Relaxed structures: Cd2Sn2S3Te

Hydrostatic pressure was applied to Cd2Sn2S3Te. The atoms and the lattice relaxed at each pressure.

Cd2Sn2S3Te (Pmmm), at 1 GPa, relaxed in PBE (VASP):
{"group": "Pmmm", "cell": {"a": 4.061, "b": 5.913, "c": 8.125}, "sites": [["Cd", "2q", 0, 0, 0.2715], ["S", "1d", 0.5, 0, 0.5], ["S", "2r", 0, 0.5, 0.2511], ["Sn", "1f", 0.5, 0.5, 0], ["Sn", "1h", 0.5, 0.5, 0.5], ["Te", "1b", 0.5, 0, 0]]}

Cd2Sn2S3Te (Pmmm), at 2 GPa, relaxed in PBE (VASP):
{"group": "Pmmm", "cell": {"a": 4.041, "b": 5.876, "c": 8.083}, "sites": [["Cd", "2q", 0, 0, 0.2715], ["S", "1d", 0.5, 0, 0.5], ["S", "2r", 0, 0.5, 0.251], ["Sn", "1f", 0.5, 0.5, 0], ["Sn", "1h", 0.5, 0.5, 0.5], ["Te", "1b", 0.5, 0, 0]]}

Cd2Sn2S3Te (Pmmm), at 3 GPa, relaxed in PBE (VASP):
{"group": "Pmmm", "cell": {"a": 4.022, "b": 5.842, "c": 8.044}, "sites": [["Cd", "2q", 0, 0, 0.2715], ["S", "1d", 0.5, 0, 0.5], ["S", "2r", 0, 0.5, 0.2509], ["Sn", "1f", 0.5, 0.5, 0], ["Sn", "1h", 0.5, 0.5, 0.5], ["Te", "1b", 0.5, 0, 0]]}

Cd2Sn2S3Te (Pmmm), at 4 GPa, relaxed in PBE (VASP):
{"group": "Pmmm", "cell": {"a": 4.005, "b": 5.811, "c": 8.007}, "sites": [["Cd", "2q", 0, 0, 0.2715], ["S", "1d", 0.5, 0, 0.5], ["S", "2r", 0, 0.5, 0.2508], ["Sn", "1f", 0.5, 0.5, 0], ["Sn", "1h", 0.5, 0.5, 0.5], ["Te", "1b", 0.5, 0, 0]]}
